Computed properties of Cu5Sn4 (I4/mmm)

Cu5Sn4 was derived from Cu5Al4 (I4/mmm) by replacing Al by Sn.

How was it computed?
We optimised the atoms and lattice with plane-wave r2SCAN in VASP, keeping the symmetry. For comparison we relaxed it with PBEsol (VASP) and the machine-learned potential PET-MAD-S 1.6.

Computing times, on virtual CPUs of a shared Intel Xeon server
Method | k-points | One run
r2SCAN (VASP) | 9×9×9 | not given
r2SCAN (GPAW) | 9×9×9 | 5.8 min on 8 CPUs
PBEsol (VASP) | 9×9×9 | not given
PET-MAD-S 1.6 | n/a | under 1 s on 1 CPU
One run is the wall time to compute the 9-atom cell from scratch, at fixed geometry with those k-points, plus any analysis of its bands, orbitals and charges, which differs between methods.

A machine-learned potential finds that this structure, once disturbed, distorts and gains at least 105 meV per atom. The density of states is a broadened average over interpolated bands, and can be 20% or more from the value at the Fermi level itself.

Where are the atoms?
Tetragonal, I4/mmm (No. 139), with a = 8.913 Å, c = 4.022 Å
Sn 8i (0, 0.299, 0)
Cu 2a (0, 0, 0), 8h (0.357, 0.357, 0)

What does the calculation predict?
Formation energy (eV/atom): r2SCAN gives 0.201, PBEsol gives 0.100, PET-MAD-S 1.6 gives 0.176
Volume per atom (Å³): r2SCAN gives 17.75, PBEsol gives 17.29, PET-MAD-S 1.6 gives 17.50
Density of states at E_F (states/eV per atom): r2SCAN gives 0.36, PBEsol gives 0.38

It has no band gap in r2SCAN, and the states at the Fermi level are mainly Sn p and Cu d.

What is known of its stability?
At 0 K, PET-MAD-S 1.6 finds it unstable, with imaginary vibration at the zone centre (down to 73i cm⁻¹). In r2SCAN it is unstable against its elements.